Relaxed structures: RbCaCO3F

Films of RbCaCO3F with (11-20) faces were cut to different thicknesses. Each has the bulk's composition, and bare surfaces. Indices refer to the conventional cell of the ordered crystal (P-6m2). The in-plane lattice was held at the bulk's, and all atoms relaxed.

RbCaCO3F (P-6m2), relaxed in HSE06:
{"group": "P-6m2", "cell": {"a": 5.17, "c": 4.593}, "sites": [["C", "1f", "2/3", "1/3", 0.5], ["Ca", "1d", "1/3", "2/3", 0.5], ["F", "1c", "1/3", "2/3", 0], ["O", "3k", 0.3811, 0.1905, 0.5], ["Rb", "1a", 0, 0, 0]]}

RbCaCO3F (P-6m2), relaxed in PBEsol:
{"group": "P-6m2", "cell": {"a": 5.124, "c": 4.55}, "sites": [["C", "1f", "2/3", "1/3", 0.5], ["Ca", "1d", "1/3", "2/3", 0.5], ["F", "1c", "1/3", "2/3", 0], ["O", "3k", 0.3763, 0.1882, 0.5], ["Rb", "1a", 0, 0, 0]]}

RbCaCO3F (P-6m2), relaxed in r2SCAN+D3(BJ)-ATM:
{"group": "P-6m2", "cell": {"a": 5.12, "c": 4.566}, "sites": [["C", "1f", "2/3", "1/3", 0.5], ["Ca", "1d", "1/3", "2/3", 0.5], ["F", "1c", "1/3", "2/3", 0], ["O", "3k", 0.3772, 0.1886, 0.5], ["Rb", "1a", 0, 0, 0]]}

The (11-20) surface of RbCaCO3F (P-6m2), 5.1 Å film, relaxed in HSE06:
14
Lattice="4.5931 0 0 0 8.9547 0 0 0 17.7935" pbc="T T F"
O 2.297 8.243 6.701
Rb 0 4.554 7.315
O 2.297 6.193 7.601
F 0 1.612 7.734
C 2.297 7.474 7.691
Ca 2.297 1.244 7.921
O 2.297 3.515 8.887
O 2.297 7.992 8.906
Ca 2.297 5.721 9.872
C 2.297 2.996 10.102
F 0 6.089 10.059
O 2.297 1.715 10.193
Rb 0 0.076 10.478
O 2.297 3.766 11.092

The (11-20) surface of RbCaCO3F (P-6m2), 5.1 Å film, relaxed in PBEsol:
14
Lattice="4.55 0 0 0 8.8748 0 0 0 17.7935" pbc="T T F"
O 2.275 8.188 6.687
Rb 0 4.498 7.369
O 2.275 6.12 7.592
C 2.275 7.41 7.681
F 0 1.59 7.788
Ca 2.275 1.239 7.938
O 2.275 3.495 8.883
O 2.275 7.932 8.91
Ca 2.275 5.677 9.856
F 0 6.028 10.005
C 2.275 2.973 10.112
O 2.275 1.682 10.202
Rb 0 0.061 10.425
O 2.275 3.751 11.106

The (11-20) surface of RbCaCO3F (P-6m2), 5.1 Å film, relaxed in r2SCAN:
14
Lattice="4.5815 0 0 0 8.8964 0 0 0 17.7935" pbc="T T F"
O 2.291 8.207 6.684
Rb 0 4.511 7.35
O 2.291 6.144 7.58
C 2.291 7.43 7.673
F 0 1.584 7.81
Ca 2.291 1.244 7.94
O 2.291 3.499 8.893
O 2.291 7.947 8.901
Ca 2.291 5.693 9.854
F 0 6.032 9.983
C 2.291 2.981 10.12
O 2.291 1.696 10.214
Rb 0 0.063 10.444
O 2.291 3.759 11.109

The (11-20) surface of RbCaCO3F (P-6m2), 5.1 Å film, relaxed in r2SCAN+D3(BJ)-ATM:
14
Lattice="4.5658 0 0 0 8.8679 0 0 0 17.7935" pbc="T T F"
O 2.283 8.181 6.679
Rb 0 4.493 7.346
O 2.283 6.12 7.578
C 2.283 7.405 7.669
F 0 1.585 7.808
Ca 2.283 1.243 7.94
O 2.283 3.49 8.898
O 2.283 7.924 8.896
Ca 2.283 5.677 9.853
F 0 6.019 9.986
C 2.283 2.971 10.124
O 2.283 1.686 10.216
Rb 0 0.059 10.447
O 2.283 3.747 11.114

The (11-20) surface of RbCaCO3F (P-6m2), 7.7 Å film, relaxed in HSE06:
21
Lattice="4.5931 0 0 0 8.9547 0 0 0 20.3554" pbc="T T F"
O 2.297 8.205 6.582
Rb 0 4.626 7.475
O 2.297 6.19 7.602
C 2.297 7.465 7.601
F 0 1.651 7.684
Ca 2.297 1.224 7.83
O 2.297 8.048 8.781
O 2.297 3.609 9.063
O 2.297 1.693 10.178
C 2.297 2.985 10.178
F 0 5.907 10.178
Ca 2.297 5.989 10.178
Rb 0 8.846 10.178
O 2.297 3.609 11.292
O 2.297 8.048 11.574
Ca 2.297 1.224 12.525
F 0 1.651 12.672
O 2.297 6.19 12.754
C 2.297 7.465 12.755
Rb 0 4.626 12.881
O 2.297 8.205 13.774

The (11-20) surface of RbCaCO3F (P-6m2), 7.7 Å film, relaxed in PBEsol:
21
Lattice="4.55 0 0 0 8.8748 0 0 0 20.3554" pbc="T T F"
O 2.275 8.143 6.585
Rb 0 4.571 7.53
O 2.275 6.113 7.616
C 2.275 7.397 7.611
F 0 1.639 7.723
Ca 2.275 1.219 7.846
O 2.275 7.985 8.804
O 2.275 3.588 9.055
O 2.275 1.657 10.178
C 2.275 2.959 10.178
F 0 5.85 10.178
Ca 2.275 5.946 10.178
Rb 0 8.776 10.178
O 2.275 3.588 11.301
O 2.275 7.985 11.552
Ca 2.275 1.219 12.51
F 0 1.639 12.632
O 2.275 6.113 12.739
C 2.275 7.397 12.745
Rb 0 4.571 12.826
O 2.275 8.143 13.77

The (11-20) surface of RbCaCO3F (P-6m2), 7.7 Å film, relaxed in r2SCAN:
21
Lattice="4.5815 0 0 0 8.8964 0 0 0 20.3554" pbc="T T F"
O 2.291 8.155 6.581
Rb 0 4.583 7.506
O 2.291 6.134 7.612
C 2.291 7.415 7.606
F 0 1.641 7.729
Ca 2.291 1.228 7.839
O 2.291 8.003 8.794
O 2.291 3.595 9.058
O 2.291 1.671 10.178
C 2.291 2.968 10.178
F 0 5.86 10.178
Ca 2.291 5.953 10.178
Rb 0 8.798 10.178
O 2.291 3.595 11.297
O 2.291 8.003 11.562
Ca 2.291 1.228 12.516
F 0 1.641 12.627
O 2.291 6.134 12.743
C 2.291 7.415 12.749
Rb 0 4.583 12.849
O 2.291 8.155 13.774

The (11-20) surface of RbCaCO3F (P-6m2), 7.7 Å film, relaxed in r2SCAN+D3(BJ)-ATM:
21
Lattice="4.5658 0 0 0 8.8679 0 0 0 20.3554" pbc="T T F"
O 2.283 8.131 6.581
Rb 0 4.564 7.508
O 2.283 6.11 7.611
C 2.283 7.39 7.606
F 0 1.64 7.734
Ca 2.283 1.228 7.842
O 2.283 7.977 8.794
O 2.283 3.586 9.059
O 2.283 1.662 10.178
C 2.283 2.959 10.178
F 0 5.839 10.178
Ca 2.283 5.932 10.178
Rb 0 8.77 10.178
O 2.283 3.586 11.297
O 2.283 7.977 11.562
Ca 2.283 1.228 12.514
F 0 1.64 12.621
O 2.283 6.11 12.744
C 2.283 7.39 12.75
Rb 0 4.564 12.848
O 2.283 8.131 13.774

The (11-20) surface of RbCaCO3F (P-6m2), 10.2 Å film, relaxed in HSE06:
28
Lattice="4.5931 0 0 0 8.9547 0 0 0 22.9174" pbc="T T F"
O 2.297 8.169 6.632
Rb 0 4.603 7.404
F 0 1.591 7.691
O 2.297 6.177 7.682
C 2.297 7.454 7.664
Ca 2.297 1.207 7.848
O 2.297 3.47 8.841
O 2.297 8.053 8.841
C 2.297 2.996 10.029
F 0 5.987 10.142
Ca 2.297 6.019 10.129
O 2.297 1.723 10.213
Rb 0 8.925 10.32
O 2.297 3.77 11.044
O 2.297 8.247 11.874
Rb 0 4.448 12.597
O 2.297 6.201 12.705
F 0 1.51 12.775
Ca 2.297 1.542 12.788
C 2.297 7.473 12.888
O 2.297 3.576 14.076
O 2.297 7.947 14.077
Ca 2.297 5.684 15.069
O 2.297 1.7 15.235
F 0 6.068 15.227
C 2.297 2.977 15.253
Rb 0 0.126 15.513
O 2.297 3.691 16.286

The (11-20) surface of RbCaCO3F (P-6m2), 10.2 Å film, relaxed in PBEsol:
28
Lattice="4.55 0 0 0 8.8748 0 0 0 22.9174" pbc="T T F"
O 2.275 8.12 6.637
Rb 0 4.552 7.466
F 0 1.599 7.745
O 2.275 6.106 7.686
C 2.275 7.393 7.671
Ca 2.275 1.208 7.879
O 2.275 3.481 8.882
O 2.275 7.989 8.863
C 2.275 2.967 10.067
F 0 5.911 10.139
Ca 2.275 5.951 10.128
O 2.275 1.681 10.218
Rb 0 8.842 10.315
O 2.275 3.719 11.109
O 2.275 8.156 11.808
Rb 0 4.404 12.602
O 2.275 6.119 12.699
F 0 1.474 12.778
Ca 2.275 1.513 12.79
C 2.275 7.404 12.85
O 2.275 7.918 14.035
O 2.275 3.551 14.054
Ca 2.275 5.646 15.039
O 2.275 1.668 15.232
C 2.275 2.956 15.246
F 0 6.036 15.172
Rb 0 0.115 15.451
O 2.275 3.683 16.281

The (11-20) surface of RbCaCO3F (P-6m2), 10.2 Å film, relaxed in r2SCAN:
28
Lattice="4.5815 0 0 0 8.8964 0 0 0 22.9174" pbc="T T F"
O 2.291 8.137 6.628
Rb 0 4.565 7.443
O 2.291 6.129 7.67
C 2.291 7.412 7.659
F 0 1.601 7.753
Ca 2.291 1.217 7.871
O 2.291 8.004 8.848
O 2.291 3.495 8.895
C 2.291 2.975 10.073
F 0 5.92 10.131
Ca 2.291 5.96 10.124
O 2.291 1.693 10.216
Rb 0 8.862 10.306
O 2.291 3.719 11.115
O 2.291 8.167 11.802
Rb 0 4.414 12.611
O 2.291 6.141 12.701
F 0 1.472 12.786
Ca 2.291 1.512 12.793
C 2.291 7.423 12.845
O 2.291 7.944 14.023
O 2.291 3.556 14.07
Ca 2.291 5.665 15.047
O 2.291 1.681 15.247
F 0 6.049 15.165
C 2.291 2.963 15.258
Rb 0 0.117 15.474
O 2.291 3.689 16.289

The (11-20) surface of RbCaCO3F (P-6m2), 10.2 Å film, relaxed in r2SCAN+D3(BJ)-ATM:
28
Lattice="4.5658 0 0 0 8.8679 0 0 0 22.9174" pbc="T T F"
O 2.283 8.114 6.629
Rb 0 4.548 7.447
O 2.283 6.105 7.669
C 2.283 7.387 7.659
F 0 1.604 7.758
Ca 2.283 1.217 7.875
O 2.283 7.978 8.848
O 2.283 3.492 8.907
C 2.283 2.965 10.081
F 0 5.898 10.134
Ca 2.283 5.938 10.126
O 2.283 1.683 10.217
Rb 0 8.832 10.305
O 2.283 3.702 11.127
O 2.283 8.136 11.79
Rb 0 4.398 12.612
O 2.283 6.117 12.7
F 0 1.464 12.783
Ca 2.283 1.504 12.791
C 2.283 7.399 12.836
O 2.283 7.926 14.011
O 2.283 3.544 14.07
Ca 2.283 5.651 15.042
O 2.283 1.671 15.249
F 0 6.038 15.159
C 2.283 2.953 15.258
Rb 0 0.114 15.47
O 2.283 3.68 16.289

The (11-20) surface of RbCaCO3F (P-6m2), 12.8 Å film, relaxed in HSE06:
35
Lattice="4.5931 0 0 0 8.9547 0 0 0 25.4793" pbc="T T F"
O 2.297 8.196 6.585
Rb 0 4.612 7.406
O 2.297 6.186 7.609
C 2.297 7.464 7.606
F 0 1.623 7.685
Ca 2.297 1.22 7.839
O 2.297 8.046 8.788
O 2.297 3.526 8.932
C 2.297 2.989 10.094
F 0 5.943 10.122
Ca 2.297 5.987 10.105
O 2.297 1.708 10.209
Rb 0 8.902 10.229
O 2.297 3.705 11.15
O 2.297 8.113 11.636
F 0 1.515 12.74
Ca 2.297 1.487 12.74
Rb 0 4.497 12.74
O 2.297 6.192 12.74
C 2.297 7.466 12.74
O 2.297 8.113 13.843
O 2.297 3.705 14.329
O 2.297 1.708 15.271
Rb 0 8.902 15.251
C 2.297 2.989 15.385
F 0 5.943 15.357
Ca 2.297 5.987 15.374
O 2.297 3.526 16.547
O 2.297 8.046 16.691
Ca 2.297 1.22 17.64
F 0 1.623 17.795
O 2.297 6.186 17.87
C 2.297 7.464 17.873
Rb 0 4.612 18.073
O 2.297 8.196 18.894

The (11-20) surface of RbCaCO3F (P-6m2), 12.8 Å film, relaxed in PBEsol:
35
Lattice="4.55 0 0 0 8.8748 0 0 0 25.4793" pbc="T T F"
O 2.275 8.136 6.61
Rb 0 4.559 7.487
O 2.275 6.11 7.645
C 2.275 7.398 7.638
F 0 1.617 7.748
Ca 2.275 1.216 7.878
O 2.275 7.985 8.831
O 2.275 3.518 8.96
C 2.275 2.962 10.125
F 0 5.884 10.142
Ca 2.275 5.936 10.128
O 2.275 1.67 10.227
Rb 0 8.826 10.248
O 2.275 3.671 11.197
O 2.275 8.049 11.628
F 0 1.5 12.74
Ca 2.275 1.479 12.74
Rb 0 4.456 12.74
O 2.275 6.113 12.74
C 2.275 7.397 12.74
O 2.275 8.049 13.852
O 2.275 3.671 14.282
Rb 0 8.826 15.231
O 2.275 1.67 15.253
F 0 5.884 15.337
C 2.275 2.962 15.354
Ca 2.275 5.936 15.352
O 2.275 3.518 16.519
O 2.275 7.985 16.648
Ca 2.275 1.216 17.602
F 0 1.617 17.731
O 2.275 6.11 17.834
C 2.275 7.398 17.842
Rb 0 4.559 17.992
O 2.275 8.136 18.87

The (11-20) surface of RbCaCO3F (P-6m2), 12.8 Å film, relaxed in r2SCAN:
35
Lattice="4.5815 0 0 0 8.8964 0 0 0 25.4793" pbc="T T F"
O 2.291 8.15 6.598
Rb 0 4.571 7.458
O 2.291 6.132 7.629
C 2.291 7.415 7.624
F 0 1.619 7.748
Ca 2.291 1.224 7.865
O 2.291 8 8.813
O 2.291 3.527 8.961
C 2.291 2.97 10.122
F 0 5.894 10.13
Ca 2.291 5.946 10.121
O 2.291 1.682 10.222
Rb 0 8.847 10.241
O 2.291 3.676 11.191
O 2.291 8.063 11.631
F 0 1.506 12.74
Ca 2.291 1.487 12.74
Rb 0 4.467 12.74
O 2.291 6.134 12.74
C 2.291 7.415 12.74
O 2.291 8.063 13.848
O 2.291 3.676 14.288
Rb 0 8.847 15.238
O 2.291 1.682 15.257
F 0 5.894 15.349
C 2.291 2.97 15.358
Ca 2.291 5.946 15.358
O 2.291 3.527 16.518
O 2.291 8 16.666
Ca 2.291 1.224 17.614
F 0 1.619 17.731
O 2.291 6.132 17.85
C 2.291 7.415 17.856
Rb 0 4.571 18.021
O 2.291 8.15 18.881

The (11-20) surface of RbCaCO3F (P-6m2), 12.8 Å film, relaxed in r2SCAN+D3(BJ)-ATM:
35
Lattice="4.5658 0 0 0 8.8679 0 0 0 25.4793" pbc="T T F"
O 2.283 8.126 6.605
Rb 0 4.553 7.467
O 2.283 6.108 7.636
C 2.283 7.39 7.631
F 0 1.621 7.758
Ca 2.283 1.223 7.874
O 2.283 7.975 8.821
O 2.283 3.523 8.973
C 2.283 2.961 10.131
F 0 5.874 10.143
Ca 2.283 5.925 10.131
O 2.283 1.673 10.225
Rb 0 8.818 10.248
O 2.283 3.66 11.203
O 2.283 8.039 11.631
F 0 1.501 12.74
Ca 2.283 1.486 12.74
Rb 0 4.452 12.74
O 2.283 6.11 12.74
C 2.283 7.391 12.74
O 2.283 8.039 13.848
O 2.283 3.66 14.276
Rb 0 8.818 15.231
O 2.283 1.673 15.255
C 2.283 2.961 15.349
F 0 5.874 15.336
Ca 2.283 5.925 15.349
O 2.283 3.523 16.506
O 2.283 7.975 16.659
Ca 2.283 1.223 17.606
F 0 1.621 17.721
O 2.283 6.108 17.843
C 2.283 7.39 17.848
Rb 0 4.553 18.012
O 2.283 8.126 18.874
